Monoclinic Mg4Cd3O7 from first principles

This crystal was modelled from Mg4Zn3O7 (C2/m; itself made from MgO by substitution) by replacing Zn by Cd.

Method
r2SCAN: meta-GGA DFT (our DFT code), gave the structure
HSE03: hybrid DFT (our DFT code), at the r2SCAN geometry
PBE: plane-wave DFT (our DFT code), relaxed for itself
SevenNet-l3i5: machine-learned potential, relaxed for itself

Computing times, on virtual CPUs of a shared Intel Xeon (Granite Rapids) server
Method | k-points | One run
r2SCAN (our DFT code) | 6×6×4 | 2.1 min on 1 CPU
r2SCAN (VASP) | 6×6×4 | not given
PBE (our DFT code) | 6×6×4 | 1.8 min on 1 CPU
r2SCAN+rVV10 (our DFT code) | 6×6×4 | 64 s on 1 CPU
HSE03 (our DFT code) | 4×4×2 | 2.3 min on 2 CPUs
SevenNet-l3i5 | n/a | under 1 s on 1 CPU
One run is the wall time to compute the 14-atom cell from scratch, at fixed geometry with those k-points, plus any analysis of its bands, orbitals and charges, which differs between methods.

Structure
The crystal is monoclinic, C2/m (No. 12), with a = 9.970 Å, b = 4.476 Å, c = 7.022 Å, β = 98.3°. Its sites are O 4i (0.089, 0, 0.221), 4i (0.232, 0, 0.638), 2d (0, 1/2, 1/2), 4i (0.374, 0, 0.090); Mg 4i (0.287, 0, 0.362), 4i (0.573, 0, 0.218); Cd 2c (0, 0, 1/2), 4i (0.856, 0, 0.077). Mg has 6 O at 2.06 to 2.30 Å; Cd has 6 O at 2.24 to 2.42 Å.

Properties
Property | r2SCAN | HSE03 | PBE | SevenNet-l3i5
Band gap (eV) | 1.64 | 2.24 | 0.95 | n/a
Formation energy (eV/atom) | −2.148 | n/a | −1.888 | −1.902
Volume per atom (Å³) | 11.08 | n/a | 11.47 | 11.49
Bulk modulus (GPa) | n/a | n/a | n/a | 139
Harmonic-mean electron mass (m_e) | 0.268 | n/a | 0.225 | n/a
Harmonic-mean hole mass (m_e) | 1.24 | n/a | 1.26 | n/a

In r2SCAN the gap is indirect; the valence edge is mainly O p; the conduction edge is mainly Cd s and O s.

Stability
At 0 K, SevenNet-l3i5 finds no imaginary vibration in a supercell of 56 atoms.